NiCuAl (Imm2)

The starting structure is that of Al (Fm-3m), with 1/3 of the Al replaced by Ni and 1/3 of the Al replaced by Cu in one ordered arrangement.

PBE: plane-wave DFT (VASP), gave the structure

Computing times, on virtual CPUs of a shared server
Method | k-points | One run
PBE (VASP) | 15×15×15 | 2 min on 1 CPU
One run is the wall time to compute the 3-atom cell from scratch, at fixed geometry with those k-points, plus any analysis of its bands, orbitals and charges, which differs between methods.

The density of states is a broadened average over interpolated bands, and can be 20% or more from the value at the Fermi level itself. The properties listed below are for a state with no moment on Ni. The Fermi velocity is from interpolated bands, which at times puts it 10 to 20% too low.

data_NiCuAl
_symmetry_space_group_name_H-M 'Imm2'
_symmetry_Int_Tables_number 44
_cell_length_a 2.76
_cell_length_b 3.271
_cell_length_c 8.102
_cell_angle_alpha 90
_cell_angle_beta 90
_cell_angle_gamma 90
loop_
_atom_site_label
_atom_site_fract_x
_atom_site_fract_y
_atom_site_fract_z
Al1 0 0 0.6722
Ni1 0 0 0.3286
Cu1 0 0 0.9993

Property | PBE
Formation energy (eV/atom) | −0.349
Volume per atom (Å³) | 12.19
Density of states at E_F (states/eV per atom) | 0.48
Mean Fermi velocity (10⁵ m/s) | 6.2

It has no band gap in PBE, and the states at the Fermi level are mainly Ni d. The machine-learned potential MACE-MPA-0 has no result, as it relaxes the parent to another structure. The force field EAM has no result, as it relaxes the parent to another structure.